Relaxed structures from a DFT study of Cu on Ti's site in SrTiO3 (Pm-3m)

They can include metastable forms and reference structures, such as a clean host or a free molecule. Learned potentials proposed many of the starting structures, and made any amorphous part.

A periodic cell (CuO78Sr26Ti25, atomic moments summing to 1 μB), relaxed in r2SCAN:
130
Lattice="11.72 3.9067 0 0 11.72 -3.9067 3.9067 0 11.72" pbc="T T T"
O 0 5.915 -1.969
O 2.003 7.81 -2.024
Ti 1.974 9.78 -1.953
O 3.911 9.786 -1.967
Ti 5.868 9.761 -1.957
Ti 9.776 9.758 -1.952
O 5.879 11.725 -2.004
O 7.777 13.729 -1.968
Ti 9.807 13.667 -1.954
O 5.829 7.81 -1.894
O 7.812 9.724 -1.939
O 1.912 11.671 -1.903
O 9.698 11.721 -1.897
O 11.707 13.601 -1.935
Sr 0.036 0.033 0.031
O 1.95 1.908 0.028
O 5.83 2.007 0.005
Sr 3.873 3.871 0.029
Sr 7.817 3.904 -0.007
O 5.897 5.8 0.006
O 1.944 5.941 0.001
O 9.779 5.918 -0.002
Sr 3.903 7.82 -0.003
Sr 7.811 7.816 0.001
Sr 11.749 7.786 0.034
O 1.966 9.688 0.002
O 9.782 9.708 0
O 5.849 9.825 0.001
Sr 3.882 11.747 -0.034
Sr 7.821 11.715 0
Sr 11.725 11.717 0.005
O 9.733 13.731 -0.004
Ti 5.887 1.954 1.945
O 9.823 3.903 1.9
O 1.996 3.957 1.904
O 3.923 5.931 1.937
O 5.934 7.81 1.897
Ti 1.953 9.76 1.949
Ti 5.855 9.771 1.95
O 7.819 9.809 1.941
O 2.005 11.715 1.891
O 9.802 11.723 1.897
Ti 9.771 13.682 1.948
O 11.716 13.72 1.933
O 3.85 1.913 1.953
Cu 1.954 1.954 1.954
O 5.808 3.909 2.008
O 7.854 5.803 1.969
Ti 1.933 5.851 1.956
Ti 5.822 5.863 1.955
Ti 9.747 5.855 1.961
O 11.778 5.9 1.954
O 1.906 7.818 2.026
O 9.752 7.808 2.005
O 3.91 9.71 1.972
O 11.719 9.749 1.968
Ti 9.763 9.771 1.956
O 5.824 11.72 2.019
O 7.807 13.63 1.97
O 5.853 1.895 3.909
O 1.957 2 3.88
Sr 3.875 3.873 3.875
Sr 7.813 3.91 3.914
Sr 11.755 3.942 3.881
O 1.977 5.825 3.913
O 9.801 5.804 3.904
O 5.866 5.911 3.9
Sr 3.902 7.816 3.911
Sr 7.808 7.819 3.907
Sr 11.746 7.783 3.88
O 5.876 9.713 3.907
O 9.753 9.817 3.906
Sr 3.91 11.715 3.905
Sr 7.817 11.718 3.909
Sr 11.72 11.719 3.909
O 9.779 13.622 3.907
O 13.652 13.737 3.912
Ti 5.86 1.951 5.845
O 5.903 3.901 5.81
O 7.82 5.905 5.838
O 9.815 7.812 5.809
O 3.905 9.811 5.847
O 11.723 9.816 5.849
O 5.904 11.723 5.82
O 13.722 11.725 5.812
O 3.911 1.993 5.853
O 9.723 3.908 5.914
O 3.913 5.816 5.872
O 11.728 5.812 5.867
Ti 5.856 5.857 5.857
Ti 9.765 5.863 5.865
Ti 13.675 5.855 5.862
O 5.816 7.809 5.91
O 13.635 7.81 5.901
O 7.814 9.716 5.873
Ti 5.865 9.767 5.864
Ti 9.768 9.764 5.86
Ti 13.674 9.765 5.856
O 9.722 11.72 5.911
O 11.717 13.628 5.884
Ti 9.769 13.67 5.857
Ti 13.682 13.677 5.863
O 5.845 2.011 7.835
Sr 3.909 3.911 7.816
Sr 7.813 3.909 7.814
Sr 11.722 3.907 7.815
O 5.885 5.797 7.811
O 13.694 5.802 7.792
O 9.758 5.911 7.815
Sr 3.916 7.811 7.809
Sr 7.814 7.814 7.814
Sr 11.72 7.811 7.811
O 9.784 9.714 7.815
O 5.84 9.804 7.809
O 13.664 9.82 7.814
Sr 7.789 11.749 7.84
Sr 11.73 11.712 7.81
O 13.671 13.623 7.821
O 9.813 3.905 9.714
O 13.713 7.813 9.703
O 3.907 1.915 9.774
Ti 5.864 1.959 9.764
O 7.81 2.001 9.763
O 5.814 3.913 9.831
O 13.636 3.912 9.819
O 7.821 5.816 9.789
Ti 5.862 5.87 9.776
Ti 9.764 5.852 9.776
O 11.73 5.904 9.751
Ti 13.678 5.859 9.78

A periodic cell (CuO36Sr12Ti11, charge -3), relaxed in r2SCAN:
60
Lattice="3.9067 7.8133 3.9067 3.9067 3.9067 -7.8133 -3.9067 7.8133 -3.9067" pbc="T T T"
Sr 0.021 11.712 -11.685
Ti 1.939 9.756 -9.774
Cu 1.938 13.563 -9.755
Sr 3.842 15.549 -7.864
Sr 3.952 7.737 -7.76
O 1.986 9.757 -7.809
Sr 0.018 11.703 -7.844
Sr 3.86 11.726 -7.846
O 1.933 13.726 -7.702
O 3.8 5.939 -5.891
O 1.934 7.847 -5.861
Ti 1.951 9.731 -5.866
Ti 5.862 9.741 -5.853
O 0.018 9.775 -5.92
O 3.905 9.841 -5.86
Ti 1.928 13.628 -5.88
O 3.91 13.656 -5.867
Ti 5.848 13.662 -5.856
O 5.848 15.598 -5.857
O 1.945 3.926 -5.844
Ti 1.979 5.825 -5.849
O -0.019 5.934 -5.833
O -1.964 7.835 -5.845
O 5.855 7.942 -5.836
Ti -1.956 9.735 -5.825
O 1.921 11.722 -5.831
O 1.943 15.649 -5.83
O 3.899 17.559 -5.847
Sr 3.954 7.741 -3.966
O -1.905 9.87 -4.013
O 1.952 2.001 -3.93
O 1.949 5.898 -3.898
Sr -0.044 7.813 -3.876
O 1.974 9.752 -3.925
O 5.883 9.836 -3.897
Sr 3.91 11.69 -3.907
O 1.982 13.721 -3.88
O 5.815 13.675 -3.914
Sr 3.906 15.591 -3.906
Sr -0.059 11.645 -3.848
O 0.005 1.983 -1.957
O 1.984 3.942 -2.007
O 0.01 5.826 -1.969
Ti 1.941 5.825 -1.951
O -1.949 7.694 -1.981
O 1.954 7.814 -1.958
Ti 1.927 9.722 -1.962
O 3.936 9.791 -1.972
O 0.112 9.851 -1.954
O 2.011 11.744 -1.989
Ti 1.969 13.636 -1.96
O 0.014 13.71 -1.975
O 3.894 5.875 -1.9
Ti 5.844 9.726 -1.936
O 1.922 5.903 -0.008
Sr 3.897 7.785 0.017
O 1.991 9.773 -0.004
Sr 3.894 11.685 0.007
O 1.935 13.629 -0.01
O 1.984 7.858 1.951

A periodic cell (CuO78Sr26Ti25, charge -3), relaxed in r2SCAN:
130
Lattice="11.72 3.9067 0 0 11.72 -3.9067 3.9067 0 11.72" pbc="T T T"
O 1.952 7.754 -1.968
O 3.92 9.698 -1.955
Ti 5.849 9.734 -1.952
Ti 1.94 9.761 -1.951
O 1.963 11.583 -1.993
O 5.884 11.674 -1.957
O 7.851 13.636 -1.958
O 7.813 9.721 -1.948
Ti 9.766 9.731 -1.946
O 9.762 11.684 -1.94
Ti 9.753 13.643 -1.95
O 11.714 13.615 -1.949
O 1.982 1.985 -0.113
Sr 0.032 0.013 0.046
Sr 7.809 3.881 0.009
O 5.843 5.843 -0.004
O 9.712 5.839 -0.003
O 1.935 5.852 -0.007
Sr 11.762 7.735 0.05
Sr 3.892 7.781 0.003
Sr 7.811 7.779 0.009
O 1.957 9.732 0.011
O 5.856 9.738 -0.005
O 9.759 9.754 0.008
Sr 3.858 11.736 -0.042
Sr 7.807 11.7 0.001
Sr 11.72 11.693 0.001
O 9.781 13.655 0.006
Sr 3.853 3.831 0.052
Cu 1.941 1.881 1.946
O 5.892 3.897 1.941
O 3.906 5.88 1.95
O 11.601 5.874 1.942
O 5.855 7.81 1.949
Ti 5.852 9.745 1.949
O 5.856 11.704 1.932
O 4.019 1.944 1.964
Ti 5.83 1.916 1.959
O 9.746 3.876 1.963
O 1.955 3.996 1.993
Ti 1.951 5.802 1.954
Ti 5.862 5.826 1.955
Ti 9.785 5.829 1.952
O 7.772 5.873 1.962
O 1.95 7.833 1.976
O 9.723 7.82 1.962
Ti 1.95 9.731 1.954
Ti 9.766 9.737 1.958
O 3.905 9.77 1.953
O 7.802 9.779 1.951
O 11.699 9.787 1.96
O 9.756 11.714 1.959
O 7.824 13.664 1.961
Ti 9.768 13.654 1.953
O 11.721 13.672 1.95
O 13.667 15.604 1.995
O 5.905 1.934 3.91
Sr 3.853 3.825 3.856
Sr 7.803 3.877 3.9
Sr 11.755 3.921 3.866
O 5.834 5.836 3.903
O 9.729 5.842 3.925
Sr 11.762 7.737 3.861
Sr 3.898 7.783 3.9
Sr 7.804 7.786 3.899
O 5.857 9.752 3.895
O 9.755 9.753 3.912
O 13.663 9.788 3.935
Sr 3.899 11.702 3.905
Sr 7.809 11.703 3.905
Sr 11.723 11.695 3.909
O 9.798 13.656 3.903
O 13.677 13.652 3.923
O 1.925 1.944 4.019
O 5.853 3.889 5.844
Ti 13.665 5.822 5.833
O 5.853 7.787 5.82
O 5.858 11.684 5.841
O 3.912 1.937 5.875
Ti 5.853 1.925 5.867
O 9.757 3.891 5.862
O 3.895 5.844 5.872
Ti 5.847 5.826 5.854
O 7.794 5.838 5.864
Ti 9.757 5.837 5.86
O 11.69 5.843 5.903
O 9.75 7.793 5.867
O 13.666 7.81 5.904
O 3.909 9.744 5.853
Ti 5.856 9.739 5.862
O 7.81 9.745 5.857
Ti 9.761 9.741 5.861
O 11.711 9.748 5.87
Ti 13.669 9.732 5.861
O 9.77 11.694 5.857
O 13.672 11.704 5.895
Ti 9.761 13.647 5.866
Ti 13.675 13.649 5.868
O 11.73 13.65 5.858
O 5.872 1.933 7.776
Sr 3.902 3.868 7.817
Sr 7.797 3.876 7.818
Sr 11.72 3.886 7.814
O 9.727 5.834 7.82
O 5.847 5.854 7.797
Sr 3.905 7.788 7.823
Sr 7.796 7.783 7.818
Sr 11.718 7.778 7.815
O 5.859 9.697 7.788
O 9.763 9.738 7.812
O 13.664 9.755 7.83
Sr 11.717 11.693 7.821
O 9.798 13.641 7.797
O 13.693 13.653 7.82
O 13.657 5.848 7.854
Sr 7.767 11.733 7.858
O 7.835 1.92 9.723
O 5.855 3.894 9.708
O 3.893 1.919 9.757
Ti 5.854 1.922 9.795
O 9.766 3.876 9.769
O 13.673 3.88 9.789
Ti 5.851 5.833 9.768
O 7.805 5.824 9.771
Ti 9.752 5.827 9.775
O 11.7 5.822 9.757
Ti 13.666 5.831 9.762
O 9.776 7.776 9.763
O 13.666 7.787 9.788
O 15.617 9.728 9.767

A periodic cell (CuO36Sr12Ti11, charge -1, atomic moments summing to 2 μB), relaxed in r2SCAN:
60
Lattice="3.9067 7.8133 3.9067 3.9067 3.9067 -7.8133 -3.9067 7.8133 -3.9067" pbc="T T T"
Sr 0.003 11.712 -11.706
Ti 1.926 9.751 -9.783
O 1.927 11.668 -9.791
Cu 1.939 13.636 -9.777
Sr 0.005 11.708 -7.857
Sr 3.906 7.758 -7.804
O 1.967 9.725 -7.826
Sr 3.86 11.706 -7.848
O 1.912 13.651 -7.8
Sr 3.861 15.571 -7.846
Ti 1.961 5.831 -5.867
O 3.865 5.816 -5.889
O 1.942 7.788 -5.859
O -0.008 9.738 -5.907
Ti 1.928 9.734 -5.874
O 3.891 9.75 -5.85
Ti 5.838 9.715 -5.871
O 1.94 11.687 -5.872
O 5.855 11.697 -5.854
Ti 1.922 13.632 -5.897
O 3.896 13.644 -5.894
Ti 5.834 13.64 -5.872
O 1.938 15.598 -5.85
Ti -1.976 9.737 -5.845
O -0.019 13.643 -5.838
O 3.884 17.544 -5.847
O 1.95 5.819 -3.917
Sr -0.048 7.801 -3.897
Sr 3.91 7.757 -3.944
O -1.939 9.719 -3.948
O 1.922 9.741 -3.925
O 5.87 9.731 -3.914
Sr -0.045 11.665 -3.893
Sr 3.888 11.685 -3.92
O 1.968 13.632 -3.925
O 5.819 13.662 -3.921
Sr 3.883 15.591 -3.921
O 1.948 3.882 -1.957
O -0.012 5.825 -1.991
Ti 1.926 5.826 -1.965
O 1.946 7.779 -1.984
Ti 1.91 9.724 -1.971
O 3.889 9.729 -1.991
Ti 5.831 9.732 -1.96
O 1.956 11.691 -1.967
O 5.825 11.687 -1.977
Ti 1.94 13.638 -1.972
O -0.006 13.65 -1.998
O 1.945 15.597 -1.991
O 0.012 9.74 -1.942
O 3.895 13.653 -1.943
O 1.908 5.858 -0.017
Sr 3.885 7.778 -0.009
O 1.97 9.723 -0.011
O 5.82 9.754 -0.011
Sr 3.882 11.687 -0.014
O 1.915 13.641 -0.021
O 1.938 3.903 1.924
O 1.934 11.697 1.926
O 3.891 9.748 1.957

A periodic cell (CuO78Sr26Ti25, charge -1, atomic moments summing to 2 μB), relaxed in r2SCAN:
130
Lattice="11.72 3.9067 0 0 11.72 -3.9067 3.9067 0 11.72" pbc="T T T"
O 1.946 7.815 -1.961
O 5.857 7.808 -1.952
Ti 1.944 9.793 -1.953
O 3.905 9.754 -1.956
Ti 5.853 9.765 -1.955
O 7.809 9.756 -1.952
Ti 9.763 9.761 -1.951
O 11.714 9.765 -1.953
O 1.947 11.694 -1.952
O 5.863 11.713 -1.955
O 9.755 11.715 -1.951
O 7.805 13.665 -1.956
Ti 9.753 13.673 -1.954
O 11.708 13.663 -1.953
Sr 0.021 0.029 0.029
O 1.953 1.95 -0.023
Sr 3.873 3.878 0.03
Sr 7.808 3.905 0.004
O 1.945 5.872 -0.002
O 5.857 5.857 0
O 9.748 5.86 -0.007
Sr 3.896 7.812 0.002
Sr 7.813 7.808 0.001
Sr 11.744 7.783 0.028
O 1.948 9.751 0.004
O 5.855 9.766 -0.002
O 9.761 9.763 0.002
Sr 3.871 11.744 -0.028
Sr 7.805 11.723 -0.002
Sr 11.717 11.72 0
O 9.758 13.673 0.001
O 11.69 5.859 1.949
O 5.861 7.816 1.949
Ti 5.853 9.768 1.95
Cu 1.948 1.952 1.953
O 3.924 1.951 1.959
Ti 5.824 1.953 1.955
O 1.949 3.928 1.953
O 5.868 3.91 1.953
O 9.748 3.901 1.953
Ti 1.95 5.828 1.956
O 3.907 5.87 1.952
Ti 5.861 5.859 1.953
O 7.81 5.866 1.955
Ti 9.788 5.859 1.951
O 1.947 7.809 1.964
O 9.753 7.818 1.955
Ti 1.948 9.757 1.954
O 3.902 9.764 1.955
O 7.807 9.773 1.952
Ti 9.764 9.765 1.955
O 11.71 9.775 1.956
O 5.854 11.72 1.954
O 9.759 11.722 1.954
Ti 9.764 13.676 1.952
O 11.716 13.672 1.951
O 13.667 15.619 1.962
O 1.943 1.953 3.93
O 5.869 1.95 3.912
Sr 3.875 3.876 3.878
Sr 7.806 3.904 3.902
Sr 11.741 3.931 3.877
O 5.853 5.86 3.905
O 9.754 5.859 3.91
Sr 3.899 7.807 3.903
Sr 7.811 7.81 3.903
Sr 11.743 7.782 3.879
O 5.855 9.762 3.903
O 9.758 9.766 3.908
O 13.669 9.771 3.914
Sr 3.901 11.724 3.906
Sr 7.806 11.723 3.91
Sr 11.719 11.714 3.908
O 9.773 13.673 3.906
O 13.668 13.667 3.91
Ti 13.67 5.855 5.829
O 5.857 11.713 5.848
O 3.905 1.952 5.865
Ti 5.854 1.951 5.866
O 7.811 1.954 5.871
O 5.854 3.905 5.859
O 9.76 3.906 5.861
O 3.901 5.859 5.862
Ti 5.852 5.856 5.856
O 7.804 5.858 5.859
Ti 9.759 5.858 5.858
O 11.709 5.859 5.873
O 5.853 7.81 5.853
O 9.758 7.811 5.86
O 13.668 7.815 5.873
O 3.902 9.764 5.858
Ti 5.855 9.767 5.86
O 7.808 9.763 5.861
Ti 9.761 9.763 5.86
O 11.714 9.764 5.862
Ti 13.67 9.761 5.862
O 9.762 11.718 5.859
O 13.668 11.719 5.868
Ti 9.76 13.673 5.862
O 11.717 13.673 5.861
Ti 13.671 13.675 5.863
O 5.853 1.953 7.816
Sr 3.904 3.898 7.814
Sr 7.801 3.904 7.818
Sr 11.719 3.908 7.809
O 5.855 5.864 7.811
O 9.748 5.857 7.815
O 13.67 5.855 7.81
Sr 3.902 7.816 7.817
Sr 7.802 7.814 7.816
Sr 11.717 7.804 7.81
O 5.853 9.758 7.807
O 9.763 9.762 7.813
O 13.667 9.768 7.817
Sr 7.779 11.745 7.842
Sr 11.71 11.721 7.817
O 9.766 13.671 7.809
O 13.669 13.672 7.814
O 3.898 1.95 9.761
Ti 5.855 1.952 9.797
O 7.814 1.951 9.752
O 5.856 3.91 9.76
O 9.759 3.904 9.766
O 13.669 3.904 9.767
Ti 5.853 5.866 9.77
O 7.806 5.86 9.771
Ti 9.757 5.856 9.771
O 11.711 5.855 9.757
Ti 13.67 5.857 9.759
O 13.669 7.81 9.764

A periodic cell (CuO36Sr12Ti11, atomic moments summing to 1 μB), relaxed in r2SCAN:
60
Lattice="3.9067 7.8133 3.9067 3.9067 3.9067 -7.8133 -3.9067 7.8133 -3.9067" pbc="T T T"
O -0.01 9.77 -9.759
O 1.957 5.87 -7.806
Sr 0 7.819 -7.815
O 1.952 9.717 -7.807
O -1.957 9.764 -7.792
Sr 0.032 11.754 -7.845
O 1.94 13.715 -7.844
O 3.944 5.801 -5.855
O 0.024 5.864 -5.856
Ti 1.94 5.87 -5.86
O 5.813 7.868 -5.891
O 0.005 9.729 -5.859
Ti -1.954 9.774 -5.869
Ti 1.946 9.768 -5.855
O 3.898 9.828 -5.851
Ti 5.842 9.765 -5.875
O 1.912 11.727 -5.896
Ti 1.952 13.664 -5.852
O 3.899 13.65 -5.867
O 1.955 15.632 -5.851
O 5.827 15.614 -5.881
O 2.004 7.804 -5.833
Sr -0.001 3.911 -3.906
O 1.965 5.839 -3.902
Sr -3.878 7.842 -3.878
Sr -0.033 7.848 -3.874
Sr 3.938 7.778 -3.94
O -1.943 9.725 -3.876
O 1.94 9.788 -3.912
O 5.859 9.773 -3.896
Sr -0.033 11.685 -3.876
Sr 3.907 11.714 -3.907
O 1.956 13.674 -3.929
O 0.007 5.798 -1.963
Ti 1.959 5.858 -1.959
O 3.9 5.897 -1.955
O 1.901 7.822 -1.981
Cu -1.954 9.766 -1.954
O -0.039 9.825 -1.959
Ti 1.965 9.755 -1.954
O 3.882 9.761 -1.957
Ti 5.885 9.766 -1.976
O 1.968 11.725 -1.962
O 0.009 13.669 -1.961
O 1.951 15.62 -1.963
O 0.006 1.976 -1.948
O 1.994 3.899 -1.918
Ti -1.937 5.861 -1.939
O -1.908 7.757 -1.923
O 5.844 11.714 -1.945
Ti 1.927 13.673 -1.931
Sr 0.022 3.88 0.023
O 1.953 5.908 -0.007
Sr -0.024 7.838 -0.024
Sr 3.906 7.806 0.002
O 1.948 9.754 -0.008
Sr -0.032 11.689 -0.031
O 1.954 13.666 -0.012
O 1.984 7.825 1.974
Ti 1.952 9.766 1.953

A periodic cell (CuO78Sr26Ti25, atomic moments summing to 1 μB), relaxed in r2SCAN:
130
Lattice="11.72 3.9067 0 0 11.72 -3.9067 3.9067 0 11.72" pbc="T T T"
O 1.942 7.81 -1.973
O 5.877 7.809 -1.95
O 3.911 9.734 -1.954
Ti 1.959 9.778 -1.953
Ti 5.858 9.762 -1.957
O 7.812 9.775 -1.954
Ti 9.769 9.761 -1.953
O 5.834 11.723 -1.955
O 9.759 11.72 -1.956
O 7.789 13.663 -1.954
Ti 9.785 13.671 -1.955
O 11.709 13.662 -1.954
O 1.967 11.671 -1.944
Sr 0.033 0.026 0.029
O 1.945 1.942 0.039
O 5.847 1.955 0.002
Sr 3.874 3.881 0.027
Sr 7.812 3.905 -0.003
O 1.955 5.894 -0.002
O 5.875 5.857 0.004
O 9.779 5.862 -0.001
Sr 3.902 7.818 -0.001
Sr 7.814 7.821 -0.001
Sr 11.751 7.79 0.03
O 1.949 9.735 0.003
O 5.863 9.774 0
O 9.764 9.759 -0.001
Sr 3.876 11.742 -0.031
Sr 7.815 11.712 0
Sr 11.722 11.718 0.001
O 9.752 13.677 -0.004
Ti 5.868 1.95 1.949
O 3.866 1.971 1.946
O 1.939 3.957 1.942
Cu 1.953 1.954 1.953
O 5.865 3.906 1.956
O 9.763 3.906 1.951
O 11.761 5.843 1.959
Ti 1.945 5.851 1.954
O 3.916 5.873 1.953
Ti 5.841 5.862 1.954
O 7.838 5.87 1.953
Ti 9.759 5.862 1.958
O 1.963 7.819 1.975
O 5.868 7.812 1.954
O 9.793 7.81 1.954
Ti 1.953 9.76 1.95
O 3.909 9.771 1.955
Ti 5.859 9.769 1.951
O 7.815 9.757 1.953
Ti 9.77 9.771 1.956
O 11.715 9.8 1.953
O 5.868 11.725 1.964
O 9.75 11.724 1.951
Ti 9.77 13.679 1.95
O 11.716 13.67 1.953
O 1.962 1.963 3.866
O 5.848 1.95 3.907
Sr 3.875 3.881 3.876
Sr 7.815 3.908 3.909
Sr 11.751 3.933 3.88
O 1.956 5.871 3.911
O 5.873 5.856 3.902
O 9.78 5.858 3.904
Sr 3.904 7.817 3.908
Sr 7.813 7.82 3.909
Sr 11.749 7.787 3.878
O 5.859 9.77 3.907
O 9.764 9.766 3.906
Sr 3.906 11.711 3.908
Sr 7.815 11.715 3.91
Sr 11.722 11.719 3.908
O 9.758 13.675 3.907
O 13.667 13.688 3.908
O 1.953 0.002 5.837
Ti 5.86 1.953 5.846
O 3.908 1.948 5.855
O 7.807 1.962 5.863
O 5.856 3.901 5.859
O 9.768 3.908 5.86
O 3.908 5.862 5.857
Ti 5.856 5.856 5.856
O 7.816 5.856 5.854
Ti 9.766 5.862 5.861
O 11.725 5.861 5.85
Ti 13.674 5.857 5.862
O 5.862 7.809 5.856
O 9.765 7.812 5.859
O 13.678 7.81 5.851
O 3.906 9.765 5.862
Ti 5.861 9.766 5.865
O 7.813 9.766 5.861
Ti 9.767 9.765 5.86
O 11.721 9.765 5.859
Ti 13.674 9.767 5.855
O 5.858 11.724 5.868
O 9.768 11.721 5.86
O 13.672 11.725 5.864
Ti 9.765 13.673 5.858
O 11.717 13.679 5.864
Ti 13.678 13.679 5.862
O 5.851 1.961 7.834
Sr 3.909 3.915 7.812
Sr 7.812 3.913 7.816
Sr 11.72 3.903 7.811
O 5.867 5.846 7.812
O 9.773 5.859 7.813
O 13.683 5.853 7.792
Sr 3.91 7.811 7.811
Sr 7.811 7.814 7.815
Sr 11.719 7.816 7.809
O 5.856 9.755 7.809
O 9.769 9.767 7.813
O 13.676 9.763 7.812
Sr 7.784 11.745 7.841
Sr 11.72 11.713 7.809
O 13.661 13.678 7.817
O 3.906 1.958 9.771
Ti 5.86 1.956 9.764
O 7.808 1.953 9.775
O 5.861 3.906 9.791
O 9.764 3.905 9.768
O 13.678 3.912 9.766
O 3.905 5.856 9.765
Ti 5.859 5.87 9.773
O 7.816 5.865 9.769
Ti 9.762 5.855 9.772
O 11.727 5.851 9.763
Ti 13.675 5.858 9.78
O 13.665 7.807 9.755

A periodic cell (CuO36Sr12Ti11, charge -1, atomic moments summing to 2 μB), relaxed in r2SCAN:
60
Lattice="3.9067 7.8133 3.9067 3.9067 3.9067 -7.8133 -3.9067 7.8133 -3.9067" pbc="T T T"
Sr 0.027 11.745 -11.692
O 1.837 11.699 -9.672
O 2.001 5.975 -7.819
Sr 0.006 7.816 -7.815
O 1.901 9.657 -7.817
Sr 0.022 11.745 -7.836
O 1.998 13.784 -7.791
O 2.057 3.914 -5.966
O -1.832 7.824 -5.976
O 2.073 11.725 -5.964
Ti 1.981 5.873 -5.853
O 3.903 9.662 -5.922
Ti 1.96 9.77 -5.861
O -0.007 13.553 -5.905
Ti 1.954 13.677 -5.886
O 3.899 17.46 -5.922
O 3.882 5.976 -5.81
O 1.828 7.825 -5.75
Ti -1.941 9.771 -5.834
O 0.007 9.901 -5.819
O 5.741 11.73 -5.758
O 3.906 13.797 -5.81
O 1.826 15.637 -5.753
O 2.011 2.071 -3.909
Sr 0.003 3.912 -3.905
O 1.895 5.76 -3.906
O -1.898 5.964 -3.919
Sr -0.02 7.831 -3.886
Sr 3.935 7.802 -3.93
O -1.999 9.667 -3.934
O 5.799 9.679 -3.904
O 2.019 9.882 -3.916
Sr -0.012 11.702 -3.886
Sr 3.912 11.729 -3.9
O 1.896 13.57 -3.912
O -1.84 3.911 -2.067
O 2.082 7.818 -2.072
O -1.837 11.754 -2.056
Ti -1.951 5.885 -1.955
O 0.028 9.662 -2.015
Cu -1.951 9.773 -1.956
Ti 1.933 9.76 -1.956
O 3.911 13.56 -2.015
Ti 1.967 13.674 -1.962
O 1.833 3.919 -1.857
Ti 1.957 5.862 -1.949
O 0.002 5.977 -1.905
Ti 5.856 9.774 -1.943
O 3.904 9.894 -1.897
O 1.846 11.733 -1.859
O 0.006 13.808 -1.902
Sr 0.027 3.884 0.023
O 2.001 5.982 -0.005
Sr -0.022 7.84 -0.028
Sr 3.909 7.817 0.002
O 1.904 9.665 -0.004
Sr -0.019 11.702 -0.025
O 3.907 9.655 1.892
Ti 1.96 5.848 1.958
Ti 1.961 9.774 1.957

A periodic cell (CuO36Sr12Ti11, charge +1), relaxed in HSE06:
60
Lattice="3.9067 7.8133 3.9067 3.9067 3.9067 -7.8133 -3.9067 7.8133 -3.9067" pbc="T T T"
Sr 0.056 11.793 -11.663
O 1.942 7.833 -9.773
O 0 9.793 -9.763
O 1.921 15.56 -9.79
Ti 1.981 9.691 -9.737
Sr 0.052 11.777 -7.864
O 1.946 13.701 -7.876
O 1.956 5.863 -7.82
Sr -0.011 7.815 -7.802
O -1.96 9.76 -7.791
O 1.947 9.77 -7.823
O 3.968 5.821 -5.859
O 0.022 5.859 -5.862
Ti 1.866 5.875 -5.859
O 1.982 7.804 -5.867
Ti -1.953 9.779 -5.947
O 0 9.75 -5.851
O 3.915 9.769 -5.851
O 1.951 11.728 -5.887
O 3.912 13.665 -5.867
O 1.963 15.635 -5.857
Ti 1.94 9.768 -5.846
Ti 1.951 13.661 -5.772
Sr 3.954 7.753 -3.963
Sr 0.012 3.905 -3.916
O 1.965 5.848 -3.907
O -1.954 5.883 -3.907
Sr -0.049 7.871 -3.851
O 5.859 9.742 -3.907
O 1.94 9.776 -3.908
Sr -0.055 11.661 -3.857
Sr 3.892 11.719 -3.898
O 1.958 13.679 -3.929
O -1.947 9.738 -3.844
O -0.01 5.856 -1.963
Ti 1.965 5.858 -1.967
O 3.906 5.875 -1.963
Cu -1.954 9.767 -1.953
O -0.063 9.804 -1.956
Ti 2.039 9.752 -1.955
O 3.884 9.766 -1.953
Ti 5.929 9.768 -2.022
O 5.85 11.71 -1.96
O -0.001 13.646 -1.957
O 1.942 15.617 -1.957
O -0.006 1.961 -1.946
O 1.953 3.899 -1.928
O 1.924 7.822 -1.949
O -1.922 7.881 -1.931
O 1.962 11.729 -1.947
Ti 1.882 13.671 -1.884
Sr -0.052 7.869 -0.052
Sr -0.058 11.645 -0.058
O 1.96 5.856 0.009
Sr 3.914 7.811 -0.012
O 1.95 9.763 0.005
Sr 0.052 3.85 0.052
Ti 1.924 5.933 1.924
O 1.964 7.793 1.959
Ti 1.952 9.765 1.952

A periodic cell (CuO36Sr12Ti11, net moment 1 μB), relaxed in HSE06:
60
Lattice="3.9067 7.8133 3.9067 3.9067 3.9067 -7.8133 -3.9067 7.8133 -3.9067" pbc="T T T"
O 1.903 11.651 -9.699
Sr 0.032 11.78 -7.856
Sr 3.936 3.978 -7.77
O 1.947 5.921 -7.799
Sr 3.933 7.755 -7.779
O 1.992 9.678 -7.805
O 1.923 13.744 -7.84
O 2.028 3.901 -5.901
Ti 1.867 5.864 -5.855
O 4.004 5.909 -5.882
O -1.865 7.813 -5.912
Ti -1.958 9.775 -5.899
O 0.013 9.818 -5.887
Ti 1.939 9.771 -5.868
Ti 5.824 9.767 -5.882
O 2.007 11.727 -5.939
O 3.907 13.737 -5.881
O 1.929 7.803 -5.781
O 3.908 9.735 -5.818
O 5.809 11.74 -5.789
O 0.003 13.627 -5.829
Ti 1.953 13.664 -5.832
O 1.878 15.636 -5.803
O 3.899 17.499 -5.819
Sr 3.94 7.751 -3.961
O 1.925 2.009 -3.883
Sr -0.005 3.909 -3.89
O 2.003 5.787 -3.901
O -1.971 5.905 -3.918
Sr -0.031 7.878 -3.859
O -1.909 9.702 -3.871
O 5.889 9.727 -3.89
O 1.918 9.847 -3.906
Sr -0.031 11.66 -3.872
Sr 3.91 11.718 -3.932
O 1.994 13.625 -3.924
Sr 3.909 15.629 -3.916
O 0.013 5.897 -1.993
Ti 1.964 5.853 -1.96
O 1.992 7.83 -2.026
Cu -1.946 9.769 -1.953
Ti 2.037 9.762 -1.971
O 3.879 9.847 -1.979
Ti 5.929 9.764 -1.995
O -1.886 11.794 -2.015
O 0.02 13.762 -1.99
O 1.915 3.907 -1.869
Ti -1.921 5.864 -1.947
O -0.075 9.722 -1.929
O 1.89 11.734 -1.907
O 3.946 13.601 -1.924
Ti 1.881 13.677 -1.926
O 1.926 5.954 -0.003
Sr 3.904 7.814 0
Sr -0.023 7.87 -0.04
O 1.97 9.712 -0.007
Sr -0.024 11.657 -0.047
Ti 1.95 9.768 1.947
O 2.018 11.707 1.889
O 3.921 9.711 1.978
